Relaxed structures: Pb2SnS2Se

Films of Pb2SnS2Se with (11-20) faces were cut to different thicknesses. Each has the bulk's composition, and bare surfaces. The in-plane lattice was held at the bulk's, and all atoms relaxed.

The (11-20) surface of Pb2SnS2Se (P3m1), 4.3 Å film, relaxed in PBE (GPAW):
12
Lattice="10.4704 0 0 0 7.3662 0 0 0 15.1303" pbc="T T F"
Pb 6.884 1.259 6.491
Pb 10.399 3.863 6.525
Sn 3.494 6.165 6.539
Se 1.88 1.188 6.751
S 5.243 3.524 6.949
S 8.745 6.098 6.984
S 8.745 2.414 8.147
S 5.243 7.208 8.182
Se 1.88 4.871 8.379
Pb 10.399 0.18 8.606
Sn 3.494 2.482 8.591
Pb 6.884 4.942 8.639
